Relaxed structures from a DFT study of Pt on In's site in In2O3 (Ia-3)

They can include metastable forms and reference structures, such as a clean host or a free molecule. Learned potentials proposed many of the starting structures, and made any amorphous part.

A periodic cell (In31O48Pt, charge +1), relaxed in r2SCAN:
80
Lattice="0 0 -10.1568 0 10.1568 0 10.1568 0 0" pbc="T T T"
In 7.614 2.197 -10.143
In 2.528 2.882 -10.136
O 8.835 8.875 -9.268
O 3.66 1.347 -9.209
O 6.512 3.744 -9.184
O 1.427 6.436 -9.186
O 9.265 1.317 -8.879
O 0.95 3.661 -8.813
O 6.047 6.526 -8.828
O 4.061 8.742 -8.811
O 1.284 9.265 -8.836
O 6.436 0.973 -8.732
O 3.732 4.113 -8.73
O 8.807 6.094 -8.745
In 5.082 2.55 -7.958
In 0.015 7.616 -7.964
In 2.883 0.025 -7.629
In 2.199 5.082 -7.608
In 7.273 5.098 -7.619
In 7.958 10.14 -7.618
In 0.022 2.529 -7.279
In 5.058 7.616 -7.277
O 1.346 0.952 -6.498
O 8.825 4.108 -6.529
O 3.733 6.051 -6.498
O 6.411 9.182 -6.515
O 4.113 1.43 -6.425
O 6.05 3.661 -6.425
O 0.974 6.513 -6.416
O 9.182 8.729 -6.44
O 8.742 1.348 -6.097
O 6.494 6.421 -6.054
O 3.629 8.825 -6.05
O 1.428 3.732 -6.046
In 5.077 0.001 -5.081
In 10.155 -0.001 -5.081
In 2.551 2.2 -5.076
In 7.615 2.882 -5.101
In 5.077 5.078 -5.081
In 10.155 5.079 -5.081
In 2.539 7.274 -5.061
In 7.603 7.955 -5.086
O 6.526 1.33 -4.11
O 3.66 3.735 -4.107
O 8.725 6.423 -4.116
O 1.413 8.808 -4.066
O 0.971 1.427 -3.722
O 9.18 3.643 -3.747
O 6.421 4.104 -3.664
O 4.105 6.495 -3.737
O 6.042 8.728 -3.735
O 8.808 9.205 -3.664
O 3.743 0.974 -3.645
O 1.33 6.048 -3.633
In 5.097 2.54 -2.885
In 10.132 7.626 -2.884
In 7.954 5.073 -2.554
In 2.194 0.015 -2.543
In 2.881 5.059 -2.543
In 7.274 10.133 -2.531
In 10.14 2.541 -2.199
In 5.073 7.605 -2.203
O 6.093 1.415 -1.351
O 1.347 4.063 -1.417
O 6.423 6.043 -1.432
O 3.719 9.184 -1.43
O 8.875 0.89 -1.319
O 4.107 3.63 -1.334
O 9.203 6.494 -1.35
O 0.889 8.835 -1.287
O 8.728 3.72 -0.975
O 3.642 6.412 -0.977
O 6.494 8.81 -0.954
O 1.317 1.283 -0.894
In 5.077 0 -0.003
In -0.001 5.078 -0.003
In 5.077 5.079 -0.003
In 7.625 7.275 -0.026
In 2.539 7.961 -0.019
Pt 0.004 10.151 -0.002

A periodic cell (In31O48Pt, charge +3, atomic moments summing to 1.8 μB), relaxed in r2SCAN:
80
Lattice="0 0 -10.1568 0 10.1568 0 10.1568 0 0" pbc="T T T"
In 7.602 2.201 -10.149
In 2.541 2.894 -10.124
O 8.841 8.894 -9.303
O 3.672 1.352 -9.204
O 6.518 3.744 -9.185
O 1.423 6.464 -9.183
O 9.3 1.312 -8.897
O 0.953 3.673 -8.807
O 8.808 6.105 -8.753
O 6.045 6.527 -8.832
O 4.05 8.751 -8.812
O 1.259 9.303 -8.848
O 6.462 0.977 -8.733
O 3.736 4.12 -8.724
In 0.007 7.603 -7.957
In 5.083 2.564 -7.948
In 2.894 0.035 -7.617
In 2.209 5.084 -7.596
In 7.277 5.106 -7.615
In 7.955 10.147 -7.605
In 0.033 2.543 -7.265
In 5.049 7.613 -7.28
O 1.351 0.955 -6.488
O 8.829 4.111 -6.529
O 3.73 6.058 -6.491
O 9.179 8.73 -6.464
O 6.412 9.182 -6.521
O 4.12 1.434 -6.422
O 6.056 3.668 -6.428
O 0.973 6.519 -6.416
O 8.75 1.347 -6.108
O 6.488 6.425 -6.059
O 1.433 3.737 -6.038
O 3.629 8.83 -6.048
In 5.078 0 -5.081
In 10.155 -0.001 -5.081
In 2.562 2.21 -5.076
In 7.612 2.878 -5.109
In 5.077 5.078 -5.081
In 10.156 5.079 -5.081
In 2.542 7.278 -5.053
In 7.591 7.946 -5.086
O 6.526 1.326 -4.113
O 3.666 3.731 -4.102
O 8.721 6.42 -4.123
O 1.404 8.809 -4.054
O 0.975 1.426 -3.697
O 9.181 3.638 -3.746
O 6.424 4.099 -3.671
O 4.098 6.488 -3.733
O 6.034 8.722 -3.74
O 8.803 9.202 -3.674
O 3.742 0.975 -3.641
O 1.326 6.046 -3.632
In 5.105 2.543 -2.881
In 10.121 7.614 -2.896
In 2.2 0.009 -2.557
In 7.945 5.072 -2.566
In 2.877 5.05 -2.546
In 7.26 10.121 -2.545
In 10.147 2.554 -2.206
In 5.071 7.592 -2.213
O 6.105 1.406 -1.351
O 1.346 4.051 -1.408
O 6.418 6.036 -1.437
O 9.201 6.483 -1.355
O 3.693 9.18 -1.428
O 8.895 0.855 -1.315
O 4.109 3.629 -1.329
O 0.856 8.845 -1.264
O 8.731 3.692 -0.979
O 3.637 6.412 -0.977
O 6.482 8.804 -0.957
O 1.312 1.261 -0.857
In 5.077 0 -0.003
In 5.077 5.078 -0.003
In 10.155 5.078 -0.003
In 7.613 7.262 -0.037
In 2.553 7.955 -0.013
Pt 10.154 10.155 -0.003

A periodic cell (In31O48Pt, charge +2, atomic moments summing to 0.9 μB), relaxed in r2SCAN:
80
Lattice="0 0 -10.1568 0 10.1568 0 10.1568 0 0" pbc="T T T"
In 7.605 2.197 -10.148
In 2.539 2.893 -10.131
O 8.838 8.901 -9.311
O 3.662 1.347 -9.214
O 6.519 3.747 -9.192
O 1.423 6.454 -9.186
O 9.276 1.317 -8.89
O 1.275 9.292 -8.863
O 0.951 3.667 -8.815
O 8.809 6.107 -8.754
O 6.046 6.528 -8.837
O 4.052 8.746 -8.814
O 6.441 0.973 -8.74
O 3.736 4.115 -8.73
In 5.085 2.558 -7.959
In 0.017 7.605 -7.964
In 2.89 0.029 -7.622
In 2.206 5.079 -7.604
In 7.274 5.102 -7.622
In 7.952 10.156 -7.614
In 0.027 2.534 -7.276
In 5.055 7.613 -7.282
O 1.35 0.951 -6.492
O 8.826 4.11 -6.535
O 3.731 6.052 -6.5
O 9.185 8.73 -6.474
O 6.416 9.181 -6.523
O 4.117 1.432 -6.431
O 6.054 3.663 -6.433
O 0.973 6.513 -6.42
O 8.748 1.347 -6.102
O 6.491 6.421 -6.062
O 3.63 8.826 -6.054
O 1.43 3.731 -6.046
In 2.559 2.205 -5.079
In 7.611 2.879 -5.11
In -0.001 5.076 -5.087
In 5.077 5.075 -5.088
In 2.544 7.273 -5.062
In 7.596 7.947 -5.095
In 0 10.154 -5.088
In 5.078 10.155 -5.087
O 6.526 1.326 -4.119
O 3.664 3.731 -4.111
O 8.725 6.421 -4.128
O 1.407 8.805 -4.071
O 9.182 3.638 -3.753
O 3.74 0.971 -3.65
O 0.97 1.422 -3.699
O 6.424 4.1 -3.673
O 4.102 6.489 -3.741
O 6.039 8.72 -3.742
O 8.806 9.202 -3.682
O 1.329 6.043 -3.638
In 5.101 2.539 -2.892
In 10.127 7.617 -2.898
In 2.881 5.049 -2.552
In 7.95 5.073 -2.57
In 7.265 10.124 -2.551
In 2.204 10.153 -2.559
In 10.138 2.547 -2.209
In 5.071 7.594 -2.214
O 6.104 1.406 -1.359
O 1.346 4.045 -1.419
O 6.419 6.037 -1.443
O 9.204 6.485 -1.358
O 3.715 9.179 -1.434
O 8.881 0.86 -1.311
O 4.109 3.623 -1.336
O 0.88 8.833 -1.284
O 8.733 3.698 -0.987
O 3.637 6.404 -0.982
O 6.494 8.805 -0.959
O 1.319 1.25 -0.862
In 0 5.076 -0.009
In 5.078 5.075 -0.009
In 7.616 7.259 -0.042
In 2.552 7.955 -0.026
Pt 0 10.154 -0.01
In 5.078 10.155 -0.009

A periodic cell (In31O48Pt, charge +1), relaxed in r2SCAN:
80
Lattice="0 0 -10.1568 0 10.1568 0 10.1568 0 0" pbc="T T T"
In 0.032 0.024 -10.149
In 7.622 7.29 -10.149
O 6.497 3.744 -9.189
O 1.423 6.441 -9.185
O 8.795 8.824 -9.185
O 3.489 1.31 -9.145
O 9.198 1.421 -8.813
O 0.949 3.683 -8.82
O 6.009 6.534 -8.826
O 6.41 0.985 -8.743
O 3.73 4.09 -8.738
O 8.796 6.061 -8.727
O 4.122 8.894 -8.72
O 1.478 9.201 -8.679
In 5.072 2.542 -7.979
In 0.015 7.611 -7.949
In 7.963 -0.001 -7.62
In 2.191 5.078 -7.62
In 7.261 5.077 -7.62
Pt 2.951 10.155 -7.624
In 0.016 2.544 -7.289
In 5.072 7.614 -7.262
O 1.482 0.953 -6.561
O 4.118 1.259 -6.521
O 8.796 4.094 -6.513
O 3.731 6.066 -6.501
O 6.409 9.171 -6.497
O 6.008 3.62 -6.413
O 0.949 6.472 -6.419
O 9.197 8.735 -6.426
O 8.796 1.331 -6.055
O 1.424 3.715 -6.054
O 6.498 6.412 -6.05
O 3.487 8.847 -6.098
In 2.553 2.189 -5.081
In 7.622 2.865 -5.09
In 5.08 5.085 -5.072
In 10.138 5.057 -5.078
In 2.49 7.243 -5.072
In 7.632 7.948 -5.078
In 0.033 10.132 -5.091
In 5.081 10.113 -5.061
O 6.501 1.328 -4.127
O 3.656 3.73 -4.125
O 8.729 6.412 -4.107
O 1.423 8.803 -4.085
O 0.977 1.417 -3.771
O 3.746 0.959 -3.68
O 9.175 3.642 -3.745
O 6.419 4.106 -3.663
O 4.093 6.513 -3.74
O 6.044 8.712 -3.737
O 8.818 9.185 -3.66
O 1.321 6.031 -3.649
In 5.084 2.546 -2.894
In 10.149 7.617 -2.866
In 2.198 -0.001 -2.541
In 7.285 -0.001 -2.541
In 2.872 5.078 -2.542
In 7.954 5.077 -2.542
In 10.148 2.539 -2.217
In 5.084 7.61 -2.188
O 8.818 0.97 -1.422
O 1.321 4.124 -1.435
O 6.42 6.05 -1.421
O 3.746 9.197 -1.404
O 6.045 1.442 -1.346
O 4.092 3.643 -1.343
O 9.175 6.514 -1.339
O 0.977 8.738 -1.312
O 1.424 1.353 -0.998
O 8.73 3.743 -0.976
O 3.657 6.426 -0.958
O 6.501 8.828 -0.955
In 5.081 0.041 -0.022
In 7.633 2.208 -0.005
In 2.49 2.914 -0.011
In 5.08 5.071 -0.012
In 10.138 5.098 -0.005
In 2.554 7.966 -0.002

A periodic cell (In31O48Pt, charge +3), relaxed in r2SCAN:
80
Lattice="0 0 -10.1568 0 10.1568 0 10.1568 0 0" pbc="T T T"
O 6.496 3.739 -9.182
O 1.414 6.471 -9.17
O 8.806 8.816 -9.18
O 3.452 1.225 -9.061
O 9.184 1.416 -8.823
O 0.953 3.691 -8.824
O 6.011 6.524 -8.842
O 6.386 0.98 -8.737
O 3.726 4.043 -8.732
O 8.791 6.05 -8.732
O 4.087 8.887 -8.715
O 1.488 9.233 -8.653
In 5.105 2.555 -7.948
In 10.124 7.58 -7.928
In 7.961 -0.001 -7.619
In 2.197 5.077 -7.618
In 7.258 5.077 -7.62
Pt 2.904 10.154 -7.621
In 10.126 2.575 -7.308
In 5.105 7.602 -7.291
O 1.486 0.918 -6.589
O 4.086 1.268 -6.529
O 8.79 4.106 -6.508
O 3.729 6.113 -6.507
O 6.384 9.177 -6.506
O 6.01 3.631 -6.395
O 0.956 6.463 -6.417
O 9.184 8.741 -6.416
O 3.449 8.93 -6.18
O 8.806 1.338 -6.059
O 1.416 3.684 -6.07
O 6.497 6.416 -6.056
In 5.12 0 -5.056
In 2.556 2.205 -5.059
In 7.628 2.879 -5.078
In 5.088 5.098 -5.06
In 10.137 5.053 -5.076
In 2.485 7.231 -5.071
In 7.623 7.938 -5.067
In 10.147 10.132 -5.056
O 6.522 1.339 -4.119
O 3.661 3.744 -4.12
O 8.738 6.412 -4.106
O 1.453 8.806 -4.107
O 0.987 1.4 -3.765
O 4.084 6.536 -3.753
O 3.758 0.965 -3.694
O 9.188 3.641 -3.745
O 6.421 4.111 -3.657
O 1.327 6.031 -3.652
O 6.041 8.724 -3.747
O 8.825 9.17 -3.643
In 5.097 2.554 -2.887
In 10.153 7.607 -2.864
In 2.231 0.001 -2.541
In 7.288 -0.001 -2.542
In 2.881 5.078 -2.542
In 7.958 5.077 -2.542
In 10.153 2.549 -2.219
In 5.097 7.602 -2.196
O 8.825 0.986 -1.439
O 1.328 4.124 -1.431
O 6.423 6.044 -1.426
O 3.758 9.191 -1.391
O 6.041 1.431 -1.337
O 4.084 3.62 -1.33
O 9.19 6.513 -1.339
O 0.985 8.756 -1.319
O 1.453 1.348 -0.971
O 8.739 3.746 -0.976
O 3.662 6.41 -0.964
O 6.522 8.817 -0.965
In 10.145 0.023 -0.026
In 7.622 2.22 -0.017
In 2.486 2.925 -0.011
In 5.088 5.057 -0.021
In 10.136 5.101 -0.007
In 7.627 7.277 -0.005
In 2.557 7.948 -0.026
In 5.121 10.155 -0.029

A periodic cell (In31O48Pt, charge -1), relaxed in r2SCAN:
80
Lattice="0 0 -10.1568 0 10.1568 0 10.1568 0 0" pbc="T T T"
In 10.139 5.091 -10.151
In 0.022 0.022 -10.142
In 5.085 0.018 -10.14
In 7.611 2.205 -10.146
In 5.06 5.093 -10.129
In 7.604 7.286 -10.128
In 2.548 7.986 -10.116
O 3.903 1.566 -9.494
O 6.501 3.762 -9.178
O 1.401 6.429 -9.177
O 8.749 8.818 -9.18
O 9.203 1.438 -8.82
O 0.948 3.674 -8.823
O 5.994 6.566 -8.792
O 6.469 0.966 -8.715
O 3.712 4.155 -8.72
O 8.785 6.05 -8.716
O 3.981 8.897 -8.696
O 1.31 9.174 -8.698
In 5.029 2.493 -7.987
In 10.151 7.603 -7.929
In 7.987 -0.001 -7.608
In 2.177 5.08 -7.608
In 7.231 5.078 -7.609
Pt 2.666 10.153 -7.604
In 10.152 2.553 -7.286
In 5.028 7.663 -7.227
O 1.311 0.983 -6.514
O 3.985 1.262 -6.516
O 8.787 4.108 -6.5
O 3.713 6.003 -6.493
O 6.469 9.191 -6.5
O 5.996 3.591 -6.423
O 0.948 6.482 -6.392
O 9.203 8.719 -6.397
O 8.748 1.339 -6.038
O 1.404 3.728 -6.04
O 6.502 6.393 -6.039
O 3.899 8.597 -5.726
In 2.551 2.171 -5.099
In 7.606 2.87 -5.088
In 5.061 5.064 -5.085
In 10.142 5.065 -5.063
In 7.612 7.951 -5.07
In 0.02 10.136 -5.073
In 5.088 10.139 -5.074
In 2.536 7.246 -5.045
O 6.495 1.331 -4.131
O 3.65 3.708 -4.132
O 8.731 6.416 -4.09
O 1.426 8.809 -4.079
O 0.982 1.422 -3.744
O 9.178 3.643 -3.731
O 6.424 4.104 -3.664
O 4.123 6.434 -3.682
O 6.108 8.722 -3.685
O 3.752 0.978 -3.644
O 1.332 6.038 -3.634
O 8.835 9.19 -3.644
In 5.082 2.542 -2.867
In 0.003 7.624 -2.86
In 2.218 0 -2.53
In 2.89 5.078 -2.529
In 7.947 5.079 -2.53
In 7.289 10.155 -2.529
In 0.003 2.533 -2.199
In 5.079 7.614 -2.191
O 8.836 0.965 -1.416
O 6.11 1.431 -1.375
O 4.122 3.721 -1.377
O 1.331 4.119 -1.424
O 6.422 6.051 -1.396
O 3.751 9.179 -1.413
O 9.178 6.515 -1.328
O 0.982 8.736 -1.315
O 1.428 1.349 -0.981
O 8.729 3.741 -0.969
O 3.647 6.449 -0.926
O 6.49 8.824 -0.927
In 2.534 2.914 -0.013

A periodic cell (In31O48Pt, charge +2, atomic moments summing to 0.9 μB), relaxed in r2SCAN:
80
Lattice="0 0 -10.1568 0 10.1568 0 10.1568 0 0" pbc="T T T"
O 6.493 3.738 -9.188
O 1.415 6.456 -9.18
O 8.8 8.817 -9.187
O 3.466 1.25 -9.092
O 9.187 1.414 -8.822
O 0.948 3.684 -8.825
O 6.006 6.526 -8.841
O 6.392 0.979 -8.743
O 3.724 4.056 -8.737
O 8.789 6.051 -8.734
O 4.093 8.886 -8.721
O 1.482 9.221 -8.666
In 5.091 2.548 -7.964
In 10.139 7.587 -7.942
In 2.189 5.075 -7.624
In 7.257 5.075 -7.623
Pt 2.915 10.152 -7.623
In 7.959 10.153 -7.624
In 10.138 2.562 -7.304
In 5.089 7.603 -7.284
O 1.483 0.93 -6.583
O 4.094 1.263 -6.53
O 8.788 4.099 -6.512
O 3.725 6.093 -6.509
O 6.39 9.172 -6.506
O 6.005 3.624 -6.405
O 0.948 6.465 -6.422
O 9.187 8.735 -6.425
O 3.464 8.898 -6.155
O 8.8 1.331 -6.06
O 1.415 3.695 -6.067
O 6.492 6.411 -6.059
In 2.547 2.198 -5.07
In 7.623 2.871 -5.085
In 5.08 5.09 -5.068
In 10.134 5.053 -5.078
In 2.482 7.232 -5.076
In 7.623 7.939 -5.076
In 0.004 10.127 -5.072
In 5.102 10.138 -5.062
O 6.509 1.332 -4.126
O 3.655 3.736 -4.126
O 8.728 6.409 -4.112
O 1.439 8.801 -4.103
O 0.979 1.404 -3.772
O 4.084 6.524 -3.752
O 3.748 0.959 -3.693
O 9.179 3.638 -3.748
O 6.416 4.107 -3.662
O 1.319 6.028 -3.655
O 6.037 8.717 -3.746
O 8.817 9.173 -3.655
In 5.087 2.548 -2.894
In 10.148 7.606 -2.869
In 2.868 5.075 -2.545
In 7.955 5.074 -2.545
In 2.211 10.153 -2.546
In 7.285 10.153 -2.545
In 10.149 2.542 -2.22
In 5.087 7.602 -2.196
O 8.818 0.976 -1.436
O 1.32 4.121 -1.436
O 6.417 6.043 -1.427
O 3.749 9.191 -1.399
O 6.038 1.432 -1.345
O 4.083 3.625 -1.338
O 9.179 6.511 -1.342
O 0.978 8.745 -1.319
O 1.44 1.347 -0.986
O 8.73 3.741 -0.979
O 3.657 6.413 -0.965
O 6.51 8.817 -0.964
In 0.004 0.022 -0.018
In 5.103 0.012 -0.03
In 7.624 2.211 -0.016
In 2.482 2.918 -0.014
In 5.08 5.059 -0.021
In 10.134 5.097 -0.011
In 7.624 7.279 -0.004
In 2.548 7.95 -0.023

A periodic cell (In31O48Pt, charge +3, net moment 2 μB), relaxed in HSE06:
80
Lattice="0 0 -10.1568 0 10.1568 0 10.1568 0 0" pbc="T T T"
In 7.58 2.208 -10.135
In 2.555 2.918 -10.11
O 8.847 8.939 -9.355
O 3.67 1.358 -9.208
O 6.509 3.753 -9.184
O 1.4 6.524 -9.182
O 9.309 1.289 -8.888
O 1.206 9.382 -8.877
O 0.956 3.706 -8.8
O 8.796 6.115 -8.768
O 6.042 6.527 -8.832
O 4.019 8.766 -8.801
O 6.458 0.987 -8.747
O 3.73 4.127 -8.722
In 5.084 2.578 -7.947
In 10.137 7.579 -7.939
In 7.949 0.018 -7.594
In 2.923 0.054 -7.594
In 2.21 5.092 -7.583
In 7.268 5.105 -7.61
In 0.037 2.553 -7.261
In 5.053 7.616 -7.277
O 1.358 0.946 -6.481
O 8.826 4.113 -6.525
O 3.73 6.064 -6.489
O 9.182 8.746 -6.491
O 6.416 9.187 -6.516
O 4.122 1.442 -6.425
O 6.06 3.67 -6.426
O 0.971 6.504 -6.42
O 8.765 1.36 -6.105
O 6.485 6.426 -6.063
O 1.431 3.724 -6.04
O 3.634 8.83 -6.047
In 5.077 0 -5.081
In 10.155 -0.001 -5.081
In 2.571 2.21 -5.068
In 7.61 2.883 -5.103
In 5.077 5.078 -5.081
In 10.155 5.078 -5.081
In 2.544 7.273 -5.058
In 7.583 7.946 -5.095
O 6.52 1.326 -4.115
O 3.669 3.73 -4.099
O 8.723 6.432 -4.122
O 1.389 8.796 -4.057
O 0.972 1.409 -3.67
O 9.183 3.651 -3.741
O 6.424 4.092 -3.673
O 4.095 6.486 -3.736
O 6.032 8.714 -3.737
O 8.796 9.21 -3.68
O 3.738 0.969 -3.646
O 1.328 6.042 -3.637
In 5.101 2.54 -2.885
In 10.117 7.602 -2.901
In 2.886 5.051 -2.551
In 7.944 5.064 -2.578
In 2.205 10.137 -2.567
In 7.231 10.103 -2.568
In 0.017 2.577 -2.222
In 5.07 7.578 -2.214
O 6.135 1.39 -1.361
O 1.359 4.041 -1.394
O 6.425 6.03 -1.44
O 9.198 6.451 -1.361
O 3.696 9.169 -1.416
O 8.948 0.772 -1.283
O 4.113 3.629 -1.329
O 0.843 8.867 -1.274
O 8.754 3.632 -0.98
O 3.645 6.404 -0.978
O 6.485 8.798 -0.954
O 1.311 1.219 -0.809
In 7.599 7.239 -0.051
Pt 0.003 0.004 -0.001
In 5.077 0 -0.003
In 5.077 5.078 -0.003
In 10.155 5.078 -0.002
In 2.574 7.949 -0.028

A periodic cell (In31O48Pt, charge +2, net moment 1 μB), relaxed in HSE06:
80
Lattice="0 0 -10.1568 0 10.1568 0 10.1568 0 0" pbc="T T T"
In 7.606 2.191 -10.151
In 2.546 2.905 -10.119
O 8.854 8.946 -9.36
O 3.659 1.352 -9.216
O 6.516 3.744 -9.191
O 1.412 6.465 -9.183
O 9.285 1.309 -8.892
O 1.267 9.315 -8.884
O 0.955 3.679 -8.811
O 8.802 6.125 -8.765
O 6.048 6.524 -8.838
O 4.043 8.756 -8.809
O 6.44 0.979 -8.744
O 3.735 4.117 -8.73
In 5.085 2.56 -7.958
In 0.019 7.596 -7.964
In 2.892 0.036 -7.619
In 7.954 0.017 -7.612
In 2.207 5.083 -7.6
In 7.273 5.1 -7.624
In 0.032 2.537 -7.274
In 5.058 7.616 -7.285
O 1.353 0.952 -6.477
O 8.825 4.109 -6.535
O 3.734 6.057 -6.499
O 9.188 8.743 -6.505
O 6.422 9.183 -6.521
O 4.113 1.43 -6.434
O 6.057 3.665 -6.433
O 0.977 6.505 -6.42
O 8.755 1.355 -6.102
O 6.49 6.423 -6.069
O 3.636 8.825 -6.056
O 1.428 3.725 -6.047
In 2.558 2.201 -5.072
In 7.61 2.882 -5.107
In -0.001 5.076 -5.087
In 5.078 5.076 -5.087
In 2.545 7.27 -5.066
In 7.597 7.95 -5.103
In -0.001 10.154 -5.087
In 5.078 10.155 -5.087
O 6.52 1.327 -4.117
O 3.665 3.729 -4.105
O 8.727 6.426 -4.127
O 1.4 8.797 -4.071
O 9.179 3.646 -3.753
O 3.734 0.969 -3.653
O 0.968 1.409 -3.668
O 6.422 4.095 -3.674
O 4.099 6.487 -3.741
O 6.043 8.722 -3.74
O 8.802 9.2 -3.697
O 1.33 6.043 -3.638
In 5.097 2.536 -2.889
In 10.122 7.615 -2.9
In 7.949 5.069 -2.573
In 2.201 10.135 -2.561
In 7.263 10.116 -2.554
In 2.883 5.052 -2.549
In 10.136 2.556 -2.209
In 5.071 7.592 -2.215
O 6.112 1.396 -1.364
O 1.354 4.027 -1.408
O 6.421 6.035 -1.444
O 9.2 6.473 -1.363
O 3.716 9.174 -1.429
O 8.888 0.838 -1.289
O 4.108 3.628 -1.335
O 0.872 8.84 -1.283
O 8.743 3.687 -0.99
O 3.64 6.408 -0.982
O 6.496 8.8 -0.957
O 1.301 1.207 -0.812
In 7.61 7.248 -0.054
In -0.001 5.076 -0.008
In 5.078 5.076 -0.008
In 2.55 7.961 -0.023
Pt 0 10.152 -0.011
In 5.078 10.154 -0.009

A periodic cell (In31O48Pt, charge +1), relaxed in HSE06:
80
Lattice="0 0 -10.1568 0 10.1568 0 10.1568 0 0" pbc="T T T"
In 7.622 2.185 -10.148
In 2.528 2.875 -10.137
O 8.845 8.883 -9.277
O 3.664 1.346 -9.201
O 6.512 3.737 -9.187
O 1.421 6.442 -9.185
O 9.273 1.315 -8.883
O 1.269 9.275 -8.851
O 0.956 3.665 -8.811
O 6.05 6.521 -8.827
O 4.059 8.746 -8.809
O 6.441 0.974 -8.737
O 3.729 4.107 -8.733
O 8.805 6.096 -8.749
In 5.084 2.55 -7.958
In 0.01 7.622 -7.972
In 2.873 0.02 -7.631
In 2.2 5.086 -7.609
In 7.274 5.093 -7.621
In 7.97 10.146 -7.625
In 0.021 2.529 -7.281
In 5.061 7.618 -7.278
O 1.346 0.956 -6.494
O 8.824 4.106 -6.523
O 3.734 6.055 -6.497
O 6.418 9.183 -6.516
O 4.106 1.424 -6.429
O 6.054 3.661 -6.424
O 0.971 6.512 -6.421
O 9.181 8.734 -6.444
O 8.745 1.35 -6.099
O 1.425 3.732 -6.051
O 6.495 6.422 -6.058
O 3.634 8.825 -6.054
In 10.156 0 -5.081
In 2.548 2.201 -5.074
In 7.618 2.882 -5.096
In 5.077 5.078 -5.081
In 10.156 5.078 -5.08
In 2.537 7.275 -5.066
In 7.606 7.955 -5.088
In 5.078 10.155 -5.081
O 6.52 1.332 -4.109
O 3.66 3.734 -4.104
O 8.731 6.426 -4.109
O 1.409 8.806 -4.062
O 0.973 1.422 -3.717
O 9.183 3.644 -3.739
O 6.421 4.101 -3.664
O 4.1 6.495 -3.737
O 6.047 8.73 -3.734
O 8.808 9.199 -3.668
O 3.737 0.973 -3.648
O 1.331 6.051 -3.638
In 5.093 2.538 -2.884
In 10.134 7.628 -2.877
In 7.955 5.071 -2.552
In 2.186 0.012 -2.538
In 2.88 5.062 -2.541
In 7.279 10.134 -2.533
In 10.144 2.533 -2.189
In 5.07 7.607 -2.204
O 6.095 1.409 -1.354
O 1.35 4.059 -1.412
O 6.424 6.049 -1.427
O 3.713 9.182 -1.425
O 8.88 0.883 -1.318
O 4.105 3.635 -1.334
O 9.199 6.491 -1.349
O 0.88 8.847 -1.273
O 8.733 3.714 -0.977
O 3.643 6.418 -0.975
O 6.49 8.809 -0.96
O 1.312 1.273 -0.885
In 5.077 -0.001 -0.003
Pt 10.149 0.007 -0.004
In 5.077 5.077 -0.002
In 10.155 5.078 -0.002
In 7.627 7.28 -0.024
In 2.534 7.969 -0.014

A periodic cell (In31O48Pt, net moment 1 μB), relaxed in HSE06:
80
Lattice="0 0 -10.1568 0 10.1568 0 10.1568 0 0" pbc="T T T"
In 7.618 2.189 -10.152
In 2.529 2.877 -10.14
O 8.846 8.881 -9.282
O 3.663 1.345 -9.21
O 6.513 3.738 -9.19
O 1.425 6.44 -9.189
O 9.274 1.308 -8.892
O 1.273 9.272 -8.855
O 0.954 3.662 -8.818
O 8.806 6.096 -8.755
O 6.051 6.522 -8.834
O 4.058 8.743 -8.816
O 6.442 0.973 -8.74
O 3.733 4.108 -8.736
In 5.084 2.549 -7.963
In 0.013 7.616 -7.974
In 2.879 0.022 -7.635
In 2.201 5.082 -7.614
In 7.275 5.093 -7.626
In 7.965 10.142 -7.626
In 0.024 2.528 -7.286
In 5.06 7.615 -7.284
O 1.346 0.953 -6.501
O 8.825 4.103 -6.533
O 3.733 6.053 -6.502
O 9.181 8.729 -6.45
O 6.415 9.18 -6.521
O 4.11 1.426 -6.432
O 6.055 3.66 -6.431
O 0.974 6.511 -6.424
O 8.746 1.347 -6.106
O 1.428 3.731 -6.054
O 6.493 6.42 -6.064
O 3.631 8.823 -6.06
In 2.55 2.2 -5.08
In 7.617 2.879 -5.105
In -0.001 5.077 -5.087
In 5.078 5.076 -5.087
In 2.538 7.274 -5.069
In 7.604 7.952 -5.094
In 0 10.154 -5.087
In 5.077 10.154 -5.087
O 6.524 1.329 -4.114
O 3.662 3.732 -4.11
O 8.727 6.421 -4.119
O 1.41 8.805 -4.067
O 3.74 0.973 -3.652
O 0.975 1.422 -3.722
O 9.181 3.641 -3.749
O 6.422 4.099 -3.671
O 4.101 6.491 -3.743
O 6.046 8.725 -3.742
O 8.809 9.199 -3.672
O 1.331 6.049 -3.64
In 5.096 2.536 -2.89
In 10.132 7.623 -2.889
In 7.954 5.07 -2.56
In 2.191 0.01 -2.547
In 2.881 5.059 -2.547
In 7.276 10.129 -2.538
In 10.143 2.537 -2.199
In 5.071 7.603 -2.211
O 6.098 1.408 -1.358
O 1.349 4.057 -1.419
O 6.422 6.043 -1.437
O 9.202 6.49 -1.356
O 3.715 9.18 -1.434
O 8.883 0.88 -1.319
O 4.105 3.629 -1.34
O 0.883 8.844 -1.282
O 8.732 3.712 -0.984
O 3.643 6.414 -0.983
O 6.493 8.807 -0.963
O 1.31 1.271 -0.891
In 0 5.077 -0.008
In 5.078 5.076 -0.009
In 7.626 7.274 -0.033
In 2.538 7.963 -0.022
In 5.078 10.154 -0.009
Pt 10.155 10.154 -0.009
